Relaxed structures: Rb2CaZnF6

One point defect at a time was put into Rb2CaZnF6: F vacancy; F interstitial. The perfect cell has 40 atoms. Its lattice was held, and the atoms relaxed.

Rb2CaZnF6 (Fm-3m), relaxed in HSE06:
{"group": "Fm-3m", "cell": {"a": 8.602}, "sites": [["Ca", "4a", 0, 0, 0], ["F", "24e", 0, 0, 0.261], ["Rb", "8c", 0.25, 0.25, 0.25], ["Zn", "4b", 0, 0, 0.5]]}

Rb2CaZnF6 (Fm-3m), relaxed in r2SCAN+rVV10:
{"group": "Fm-3m", "cell": {"a": 8.494}, "sites": [["Ca", "4a", 0, 0, 0], ["F", "24e", 0, 0, 0.2611], ["Rb", "8c", 0.25, 0.25, 0.25], ["Zn", "4b", 0, 0, 0.5]]}

A neutral F vacancy in Rb2CaZnF6 (Fm-3m), 40-atom cell, spin-polarized, relaxed in HSE06:
{"group": "P4mm", "cell": {"a": 8.602, "c": 8.602}, "sites": [["Ca", "1a", 0, 0, 0.0023], ["Ca", "1b", 0.5, 0.5, 0.0077], ["Ca", "2c", 0, 0.5, 0.4991], ["F", "1a", 0, 0, 0.2615], ["F", "1a", 0, 0, 0.7401], ["F", "1b", 0.5, 0.5, 0.2634], ["F", "2c", 0, 0.5, 0.2365], ["F", "2c", 0, 0.5, 0.7606], ["F", "4e", 0, 0.2384, 0.5003], ["F", "4e", 0, 0.2611, 0.9995], ["F", "4f", 0.2411, 0.5, 0.9951], ["F", "4f", 0.2574, 0.5, 0.4973], ["Rb", "4d", 0.2453, 0.2453, 0.7492], ["Rb", "4d", 0.2518, 0.2518, 0.2528], ["Zn", "1a", 0, 0, 0.4993], ["Zn", "1b", 0.5, 0.5, 0.5197], ["Zn", "2c", 0, 0.5, 0.9986]]}

A neutral F vacancy in Rb2CaZnF6 (Fm-3m), 40-atom cell, spin-polarized, relaxed in PBEsol:
{"group": "P4mm", "cell": {"a": 8.525, "c": 8.525}, "sites": [["Ca", "1a", 0, 0, 0.0025], ["Ca", "1b", 0.5, 0.5, 0.0072], ["Ca", "2c", 0, 0.5, 0.4991], ["F", "1a", 0, 0, 0.2612], ["F", "1a", 0, 0, 0.7406], ["F", "1b", 0.5, 0.5, 0.2629], ["F", "2c", 0, 0.5, 0.237], ["F", "2c", 0, 0.5, 0.76], ["F", "4e", 0, 0.2389, 0.5004], ["F", "4e", 0, 0.2607, 0.9996], ["F", "4f", 0.2414, 0.5, 0.9944], ["F", "4f", 0.2574, 0.5, 0.4974], ["Rb", "4d", 0.2448, 0.2448, 0.7493], ["Rb", "4d", 0.2519, 0.2519, 0.2529], ["Zn", "1a", 0, 0, 0.4994], ["Zn", "1b", 0.5, 0.5, 0.5211], ["Zn", "2c", 0, 0.5, 0.9985]]}

A neutral F vacancy in Rb2CaZnF6 (Fm-3m), 40-atom cell, spin-polarized, relaxed in r2SCAN:
{"group": "P4mm", "cell": {"a": 8.539, "c": 8.539}, "sites": [["Ca", "1a", 0, 0, 0.0026], ["Ca", "1b", 0.5, 0.5, 0.0061], ["Ca", "2c", 0, 0.5, 0.4989], ["F", "1a", 0, 0, 0.2619], ["F", "1a", 0, 0, 0.7398], ["F", "1b", 0.5, 0.5, 0.2634], ["F", "2c", 0, 0.5, 0.2364], ["F", "2c", 0, 0.5, 0.7606], ["F", "4e", 0, 0.2383, 0.5003], ["F", "4e", 0, 0.2614, 0.9995], ["F", "4f", 0.2404, 0.5, 0.9951], ["F", "4f", 0.2584, 0.5, 0.4974], ["Rb", "4d", 0.2447, 0.2447, 0.749], ["Rb", "4d", 0.2522, 0.2522, 0.2525], ["Zn", "1a", 0, 0, 0.4992], ["Zn", "1b", 0.5, 0.5, 0.5239], ["Zn", "2c", 0, 0.5, 0.9985]]}

A neutral F vacancy in Rb2CaZnF6 (Fm-3m), 40-atom cell, spin-polarized, relaxed in r2SCAN+rVV10:
{"group": "P4mm", "cell": {"a": 8.494, "c": 8.494}, "sites": [["Ca", "1a", 0, 0, 0.0025], ["Ca", "1b", 0.5, 0.5, 0.0051], ["Ca", "2c", 0, 0.5, 0.4988], ["F", "1a", 0, 0, 0.2617], ["F", "1a", 0, 0, 0.7398], ["F", "1b", 0.5, 0.5, 0.2637], ["F", "2c", 0, 0.5, 0.2366], ["F", "2c", 0, 0.5, 0.7603], ["F", "4e", 0, 0.2385, 0.5002], ["F", "4e", 0, 0.2612, 0.9995], ["F", "4f", 0.2403, 0.5, 0.9949], ["F", "4f", 0.2587, 0.5, 0.4977], ["Rb", "4d", 0.2445, 0.2445, 0.749], ["Rb", "4d", 0.2525, 0.2525, 0.2521], ["Zn", "1a", 0, 0, 0.4991], ["Zn", "1b", 0.5, 0.5, 0.5261], ["Zn", "2c", 0, 0.5, 0.9985]]}

A neutral F interstitial in Rb2CaZnF6 (Fm-3m), 40-atom cell, spin-polarized, relaxed in HSE06:
41
Lattice="0 -8.6023 0 -8.6023 0 0 0 0 -8.6023" pbc="T T T"
Rb -6.459 -6.324 -6.687
F -4.341 -8.576 -6.575
F -8.585 -4.295 -6.579
Rb -6.445 -2.208 -6.555
Rb -2.166 -6.43 -6.47
F -8.601 -8.587 -6.359
F -4.307 -4.273 -6.395
Rb -2.174 -2.141 -6.438
Ca -4.326 -8.56 -4.322
F -6.312 -7.415 -4.322
F -0.241 -6.566 -4.322
F -4.014 -6.295 -4.322
F -6.344 -4.333 -4.322
Zn -4.279 -4.284 -4.322
Ca 0.001 -4.324 -4.322
F -2.227 -4.194 -4.322
F -4.297 -2.231 -4.322
F -0.141 -2.084 -4.322
F -6.646 -0.642 -4.322
F -2.13 -0.072 -4.322
Zn -0.135 -0.008 -4.322
F -8.601 -8.587 -2.285
Rb -2.166 -6.43 -2.174
F -4.307 -4.273 -2.249
Rb -2.174 -2.141 -2.205
F -4.341 -8.576 -2.069
F -8.585 -4.295 -2.065
Rb -6.445 -2.208 -2.089
Rb -6.459 -6.324 -1.957
F -6.378 -8.574 -0.021
Zn -4.31 -8.58 -0.021
F -2.259 -8.577 -0.021
Ca -0.024 -8.591 -0.021
F -4.302 -6.509 -0.021
F -0.009 -6.335 -0.021
Ca -4.264 -4.261 -0.021
F -2.05 -4.272 -0.021
Zn -0.024 -4.268 -0.021
F -6.536 -4.246 -0.021
F -0.008 -2.224 -0.021
F -4.307 -2.03 -0.021

A neutral F interstitial in Rb2CaZnF6 (Fm-3m), 40-atom cell, spin-polarized, relaxed in PBEsol:
41
Lattice="0 -8.525 0 -8.525 0 0 0 0 -8.525" pbc="T T T"
Rb -6.455 -6.308 -6.661
F -4.298 -8.517 -6.514
F 0 -4.273 -6.514
Rb -6.405 -2.171 -6.46
Rb -2.137 -6.393 -6.437
Rb -2.155 -2.13 -6.387
F -0.037 -8.523 -6.324
F -4.276 -4.244 -6.333
Ca -4.293 -8.515 -4.283
F -5.954 -7.095 -4.283
F -0.165 -6.526 -4.283
F -3.893 -6.215 -4.283
Ca -8.509 -4.31 -4.283
F -6.283 -4.245 -4.283
Zn -4.248 -4.224 -4.283
F -2.198 -4.151 -4.283
F -4.272 -2.206 -4.283
F -0.101 -2.089 -4.283
F -6.637 -0.489 -4.283
F -2.102 -0.076 -4.283
Zn -0.108 -0.022 -4.283
F -0.037 -8.523 -2.242
F -4.276 -4.244 -2.233
Rb -2.155 -2.13 -2.179
F -4.298 -8.517 -2.052
Rb -2.137 -6.393 -2.129
F 0 -4.273 -2.052
Rb -6.405 -2.171 -2.106
Rb -6.455 -6.308 -1.905
F -6.341 -8.515 -0.021
Zn -4.286 -8.518 -0.021
F -2.251 -8.513 -0.021
F -4.281 -6.46 -0.021
F -0.049 -6.297 -0.021
F -6.496 -4.21 -0.021
Ca -4.251 -4.233 -0.021
F -2.054 -4.246 -0.021
Zn -0.037 -4.239 -0.021
F -0.029 -2.217 -0.021
F -4.285 -2.028 -0.021
Ca -0.043 -0.012 -0.021

A neutral F interstitial in Rb2CaZnF6 (Fm-3m), 40-atom cell, spin-polarized, relaxed in r2SCAN:
41
Lattice="0 -8.5392 0 -8.5392 0 0 0 0 -8.5392" pbc="T T T"
Rb -6.417 -6.281 -6.649
F -4.314 -8.515 -6.528
F -8.529 -4.261 -6.532
Rb -6.401 -2.191 -6.505
Rb -2.149 -6.387 -6.429
Rb -2.157 -2.123 -6.396
F -8.531 -8.52 -6.315
F -4.275 -4.245 -6.343
Ca -4.306 -8.504 -4.29
F -6.225 -7.311 -4.29
F -0.231 -6.522 -4.29
F -3.98 -6.25 -4.29
Ca -8.534 -4.3 -4.29
F -6.293 -4.312 -4.29
Zn -4.249 -4.253 -4.29
F -2.211 -4.163 -4.29
F -4.277 -2.219 -4.29
F -0.125 -2.07 -4.29
F -6.619 -0.635 -4.29
F -2.109 -0.072 -4.29
Zn -0.116 -0.004 -4.29
F -8.531 -8.52 -2.266
Rb -2.149 -6.387 -2.152
F -4.275 -4.245 -2.237
Rb -2.157 -2.123 -2.185
F -4.314 -8.515 -2.052
Rb -6.401 -2.191 -2.075
F -8.529 -4.261 -2.049
Rb -6.417 -6.281 -1.932
F -6.331 -8.516 -0.021
Zn -4.282 -8.519 -0.021
F -2.247 -8.518 -0.021
Ca -0.025 -8.528 -0.021
F -4.266 -6.466 -0.021
F -0.021 -6.286 -0.021
F -6.495 -4.207 -0.021
Ca -4.237 -4.231 -0.021
F -2.036 -4.24 -0.021
Zn -0.025 -4.236 -0.021
F -0.016 -2.209 -0.021
F -4.274 -2.015 -0.021

A neutral F interstitial in Rb2CaZnF6 (Fm-3m), 40-atom cell, spin-polarized, relaxed in r2SCAN+rVV10:
41
Lattice="0 -8.4944 0 -8.4944 0 0 0 0 -8.4944" pbc="T T T"
Rb -6.376 -6.244 -6.607
F -4.295 -8.468 -6.492
F -8.483 -4.234 -6.496
Rb -6.365 -2.183 -6.484
Rb -2.139 -6.353 -6.392
Rb -2.146 -2.107 -6.363
F -8.466 -8.469 -6.279
F -4.252 -4.222 -6.311
Ca -4.292 -8.459 -4.268
Zn -0.105 -8.491 -4.268
F -6.25 -7.308 -4.268
F -0.244 -6.478 -4.268
F -3.984 -6.223 -4.268
Ca -8.49 -4.271 -4.268
F -6.262 -4.29 -4.268
Zn -4.228 -4.231 -4.268
F -2.202 -4.149 -4.268
F -4.244 -2.207 -4.268
F -0.141 -2.053 -4.268
F -6.564 -0.682 -4.268
F -2.099 -0.061 -4.268
F -8.466 -8.469 -2.256
F -4.252 -4.222 -2.225
Rb -2.146 -2.107 -2.172
Rb -2.139 -6.353 -2.143
Rb -6.365 -2.183 -2.051
F -4.295 -8.468 -2.043
F -8.483 -4.234 -2.039
Rb -6.376 -6.244 -1.928
F -6.295 -8.47 -0.02
Zn -4.257 -8.472 -0.02
F -2.231 -8.473 -0.02
Ca -0.02 -8.478 -0.02
F -4.237 -6.431 -0.02
F -0.02 -6.251 -0.02
F -6.458 -4.186 -0.02
Ca -4.211 -4.209 -0.02
F -2.024 -4.215 -0.02
Zn -0.023 -4.213 -0.02
F -0.013 -2.194 -0.02
F -4.248 -2.004 -0.02
